Computed properties of In4Al3P4Sb3 (R3m)

The starting structure is that of InP (F-43m), with 3/7 of the In replaced by Al and 3/7 of the P replaced by Sb in one ordered arrangement.

Method
Structure relaxed by r2SCAN in our DFT code. Also run on that structure: the hybrid HSE06 (our DFT code).

Computing times, on virtual CPUs of a shared AMD EPYC server
Method | k-points | One run
r2SCAN (our DFT code) | 7×7×7 | 2.4 min on 2 CPUs
MS2 (VASP) | 7×7×7 | not given
HSE06 (our DFT code) | 4×4×4 | 78 s on 4 CPUs
HSEsol+SOC (our DFT code) | 4×4×4 | 3.3 min on 16 CPUs
One run is the wall time to compute the 14-atom cell from scratch, at fixed geometry with those k-points, plus any analysis of its bands, orbitals and charges, which differs between methods.

Spin-orbit coupling is left out of the properties listed below, though the crystal holds Sb. The formation energy's elemental references include orthorhombic P. For the thermal conductivity, force constants were fitted to randomly displaced supercells, with k-meshes of their own, for the phonons' Boltzmann equation with three-phonon, four-phonon and isotope scattering. The crystal is perfect, ordered and at its 0 K volume, and conduction and scattering by electrons are left out. With r2SCAN or PBEsol, half of about 90 measured crystals came within a fifth and nine in ten within a factor of 2, not counting the softest and most anharmonic, for which no value is given. Where a gap was too narrow for Born charges, long-range dipole forces are left out, which in tests changed a value by up to about 10%. A random alloy can conduct several times less than an ordered one, and tens of times less if its masses differ widely. A learned potential lacks long-range dipole forces, and is typically 10 to 25% from DFT.

Structure
The crystal is trigonal, R3m (No. 160, hexagonal axes), with a = 4.250 Å, c = 73.009 Å. Its sites are Al 3a (0, 0, 0.9979), 3a (0, 0, 0.4265), 3a (0, 0, 0.5768); P 3a (0, 0, 0.0302), 3a (0, 0, 0.1805), 3a (0, 0, 0.6092), 3a (0, 0, 0.3224); In 3a (0, 0, 0.7082), 3a (0, 0, 0.1457), 3a (0, 0, 0.8585), 3a (0, 0, 0.2872); Sb 3a (0, 0, 0.7469), 3a (0, 0, 0.4627), 3a (0, 0, 0.8972).

Properties
Property | Method and value
Band gap (eV) | r2SCAN gives 0.00, HSE06 gives 0.27
Formation energy (eV/atom) | r2SCAN gives −0.332
Volume per atom (Å³) | r2SCAN gives 27.19
Mean lattice thermal conductivity at 300 K (W/(m K)) | r2SCAN gives 13.7

It has no band gap in r2SCAN. PBEsol in our DFT code disagrees on the formation energy, giving −0.175 eV/atom.

Stability
At 0 K, r2SCAN finds no imaginary vibration at the zone centre.